Relaxed structures: MgSiO3

In MgSiO3, one Mg atom in 6 was replaced by Sc or Ir. All runs used one cell of 30 atoms, in which the atoms and the lattice relaxed.

Sc substituting for Mg in MgSiO3 (Cmcm), 1 in 6, spin-polarized, relaxed in HSE06:
{"group": "Amm2", "cell": {"a": 6.663, "b": 8.068, "c": 9.226}, "sites": [["Mg", "2a", 0, 0, 0.5965], ["Mg", "4d", 0, 0.1674, 0.0967], ["Mg", "4e", 0.5, 0.1673, 0.569], ["O", "2a", 0, 0, 0.2646], ["O", "2b", 0.5, 0, 0.4059], ["O", "4c", 0.1966, 0, 0.9574], ["O", "4c", 0.3024, 0, 0.7064], ["O", "4d", 0, 0.166, 0.7623], ["O", "4e", 0.5, 0.1694, 0.895], ["O", "8f", 0.1954, 0.168, 0.4602], ["O", "8f", 0.2992, 0.1657, 0.2109], ["Sc", "2b", 0.5, 0, 0.0764], ["Si", "4c", 0.248, 0, 0.3364], ["Si", "8f", 0.2496, 0.1669, 0.8314]]}

Sc substituting for Mg in MgSiO3 (Cmcm), 1 in 6, spin-polarized, relaxed in PBEsol:
{"group": "Amm2", "cell": {"a": 6.684, "b": 8.11, "c": 9.246}, "sites": [["Mg", "2a", 0, 0, 0.5957], ["Mg", "4d", 0, 0.1672, 0.0961], ["Mg", "4e", 0.5, 0.1669, 0.5697], ["O", "2a", 0, 0, 0.2641], ["O", "2b", 0.5, 0, 0.4061], ["O", "4c", 0.1974, 0, 0.9588], ["O", "4c", 0.3022, 0, 0.7057], ["O", "4d", 0, 0.1661, 0.7623], ["O", "4e", 0.5, 0.1688, 0.8959], ["O", "8f", 0.1954, 0.1682, 0.461], ["O", "8f", 0.3, 0.1651, 0.2099], ["Sc", "2b", 0.5, 0, 0.0755], ["Si", "4c", 0.2483, 0, 0.3363], ["Si", "8f", 0.2496, 0.1672, 0.8314]]}

Sc substituting for Mg in MgSiO3 (Cmcm), 1 in 6, spin-polarized, relaxed in r2SCAN:
{"group": "Amm2", "cell": {"a": 6.674, "b": 8.084, "c": 9.238}, "sites": [["Mg", "2a", 0, 0, 0.5961], ["Mg", "4d", 0, 0.1673, 0.0963], ["Mg", "4e", 0.5, 0.1675, 0.5695], ["O", "2a", 0, 0, 0.2646], ["O", "2b", 0.5, 0, 0.4061], ["O", "4c", 0.1966, 0, 0.9578], ["O", "4c", 0.3024, 0, 0.706], ["O", "4d", 0, 0.166, 0.7623], ["O", "4e", 0.5, 0.1693, 0.8947], ["O", "8f", 0.1953, 0.1681, 0.4606], ["O", "8f", 0.2991, 0.1655, 0.2108], ["Sc", "2b", 0.5, 0, 0.0762], ["Si", "4c", 0.2479, 0, 0.3365], ["Si", "8f", 0.2496, 0.167, 0.8313]]}

Ir substituting for Mg in MgSiO3 (Cmcm), 1 in 6, spin-polarized, relaxed in HSE06:
30
Lattice="4.003 -4.6676 -0.0941 -4.003 -4.6676 -0.0941 0 -0.1363 -6.772" pbc="T T T"
Si 1.319 -4.798 -6.85
O -0.063 -3.712 -6.543
O 2.702 -3.712 -6.543
O -2.684 -3.631 -6.545
Mg -0.071 -7.015 -5.371
Mg -1.293 -2.348 -5.276
O 1.319 -5.509 -5.186
O -1.377 -5.41 -5.15
O 0.013 -0.742 -5.056
Ir 1.319 -2.236 -4.672
O 0.013 -3.667 -3.893
O 2.625 -3.667 -3.893
O -2.684 -3.551 -3.884
Si -0.021 -9.341 -3.53
Si 1.319 -4.814 -3.491
Si -1.343 -4.673 -3.436
O -0.036 -5.883 -3.065
O 2.675 -5.883 -3.065
O -2.684 -5.75 -2.946
O -0.029 -8.634 -1.912
Mg 1.319 -7.127 -1.883
O -1.336 -3.967 -1.818
O 1.319 -4.021 -1.783
Mg -1.351 -7.128 -1.679
Mg -0.013 -2.461 -1.585
O -0.047 -5.85 -0.461
O 2.685 -5.85 -0.461
O -2.684 -5.767 -0.518
Si 0.004 -9.329 -0.231
Si -1.369 -4.662 -0.137

Ir substituting for Mg in MgSiO3 (Cmcm), 1 in 6, spin-polarized, relaxed in PBEsol:
30
Lattice="4.0205 -4.6792 -0.0878 -4.0205 -4.6792 -0.0878 0 -0.1272 -6.7906" pbc="T T T"
Si 1.325 -4.794 -6.854
O -0.067 -3.708 -6.551
O 2.717 -3.708 -6.551
O -2.695 -3.624 -6.56
Mg -0.077 -7.031 -5.368
Mg -1.293 -2.351 -5.28
O 1.325 -5.518 -5.192
O -1.388 -5.417 -5.157
O 0.018 -0.737 -5.07
Ir 1.325 -2.232 -4.682
O 0.02 -3.662 -3.893
O 2.63 -3.662 -3.893
O -2.695 -3.544 -3.889
Si -0.021 -9.356 -3.529
Si 1.325 -4.825 -3.493
Si -1.349 -4.677 -3.441
O -0.04 -5.902 -3.072
O 2.69 -5.902 -3.072
O -2.695 -5.766 -2.943
O -0.027 -8.652 -1.906
Mg 1.325 -7.128 -1.85
O -1.343 -3.973 -1.819
O 1.325 -4.032 -1.779
Mg -1.359 -7.144 -1.691
Mg -0.012 -2.465 -1.603
O -0.047 -5.874 -0.457
O 2.697 -5.874 -0.457
O -2.695 -5.791 -0.516
Si -4.015 -4.675 -0.137
Si -1.375 -4.675 -0.137

Ir substituting for Mg in MgSiO3 (Cmcm), 1 in 6, spin-polarized, relaxed in r2SCAN:
30
Lattice="4.011 -4.6747 -0.0914 -4.011 -4.6747 -0.0914 0 -0.1324 -6.7855" pbc="T T T"
Si 1.322 -4.799 -6.859
O -0.064 -3.714 -6.554
O 2.708 -3.714 -6.554
O -2.689 -3.629 -6.556
Mg -0.073 -7.029 -5.373
Mg -1.294 -2.354 -5.281
O 1.322 -5.517 -5.193
O -1.379 -5.411 -5.16
O 0.012 -0.737 -5.068
Ir 1.322 -2.237 -4.687
O 0.012 -3.672 -3.895
O 2.632 -3.672 -3.895
O -2.689 -3.549 -3.889
Si -0.021 -9.35 -3.529
Si 1.322 -4.824 -3.495
Si -1.347 -4.676 -3.437
O -0.038 -5.895 -3.069
O 2.682 -5.895 -3.069
O -2.689 -5.756 -2.949
O -0.027 -8.644 -1.91
Mg 1.322 -7.127 -1.868
O -1.34 -3.969 -1.819
O 1.322 -4.026 -1.783
Mg -1.354 -7.135 -1.684
Mg -0.013 -2.461 -1.592
O -0.047 -5.864 -0.46
O 2.691 -5.864 -0.46
O -2.689 -5.777 -0.519
Si 0.004 -9.343 -0.228
Si -1.371 -4.669 -0.137
